SrTiFe4 (F-43m)

The starting structure is that of YAl2 (Fd-3m), with Y replaced by equal parts of Sr and Ti and Al replaced by Fe in one ordered arrangement.

Structure relaxed by PBE in the program VASP. Relaxed separately: the machine-learned potential MACE-MPA-0.

Computing times, on virtual CPUs of a shared server
Method | k-points | One run
PBE (VASP) | 9×9×9 | 4.6 min on 1 CPU
TPSS (VASP) | 9×9×9 | 18 min on 2 CPUs
MACE-MPA-0 | n/a | under 1 s on 1 CPU
One run is the wall time to compute the 6-atom cell from scratch, at fixed geometry with those k-points, plus any analysis of its bands, orbitals and charges, which differs between methods.

Bulk SrTiFe4 was computed with parallel spins. At its relaxed geometry under PBE, one antiparallel start ends about 175 meV per magnetic atom higher, and no other order was tried.

{"space_group": "F-43m (No. 216)", "abc_angstrom": [7.185, 7.185, 7.185], "angles": [90, 90, 90], "sites": [["Ti", "4c", 0.25, 0.25, 0.25], ["Fe", "16e", 0.1243, 0.1243, 0.6243], ["Sr", "4a", 0, 0, 0]]}

At 0 K, MACE-MPA-0 finds a vibration that is very soft or unstable. In PBE it is unstable against its elements.

Property | Method and value
Formation energy (eV/atom) | MACE-MPA-0 gives 0.327
Volume per atom (Å³) | MACE-MPA-0 gives 15.47
Bulk modulus (GPa) | MACE-MPA-0 gives 91